Monoclinic ZrTa2WNb2C6 from first principles

This crystal was modelled from ZrTa3Nb2C6 (C2; itself made from TaC by substitution) by replacing 33.3% of the Ta by W in an ordered pattern.

How was it computed?
r2SCAN: meta-GGA DFT (VASP), gave the structure
PET-MAD-S 1.6: machine-learned potential, relaxed for itself

Computing times, on virtual CPUs of a shared Intel Xeon server
Method | k-points | One run
r2SCAN (VASP) | 7×7×6 | 3.6 min on 6 CPUs
SCAN (VASP) | 7×7×6 | 6.8 min on 4 CPUs
PET-MAD-S 1.6 | n/a | under 1 s on 1 CPU
One run is the wall time to compute the 12-atom cell from scratch, at fixed geometry with those k-points, plus any analysis of its bands, orbitals and charges, which differs between methods.

The formation energy's elemental references include diamond-cubic C. The density of states is a broadened average over interpolated bands, and can be 20% or more from the value at the Fermi level itself.

What does the calculation predict?
Formation energy (eV/atom): r2SCAN gives −0.632, PET-MAD-S 1.6 gives −0.627
Volume per atom (Å³): r2SCAN gives 11.31, PET-MAD-S 1.6 gives 11.31
Bulk modulus (GPa): PET-MAD-S 1.6 gives 257
Density of states within 0.4 eV of E_F (states/eV per atom): r2SCAN gives 0.33

It has no band gap in r2SCAN.

What is known of its stability?
At 0 K, PET-MAD-S 1.6 finds no imaginary vibration in a supercell of 48 atoms.

Where are the atoms?
The crystal is monoclinic (C2). Its primitive cell in POSCAR format:
ZrTa2WNb2C6
1.0
2.7462 -4.7678 0.0001
2.7462 4.7678 0.0001
-1.8307 0 5.1839
C Zr Nb W Ta
6 1 2 1 2
Direct
0.4069 0.0795 0.2504
0.7551 0.7559 0.2571
0.5822 0.9097 0.7463
0.0903 0.4178 0.2537
0.9205 0.5931 0.7496
0.2441 0.2449 0.7429
0.6658 0.3342 0
0.3327 0.6673 0
0.8361 0.1639 0.5
0.9937 0.0063 0
0.1709 0.8291 0.5
0.5018 0.4982 0.5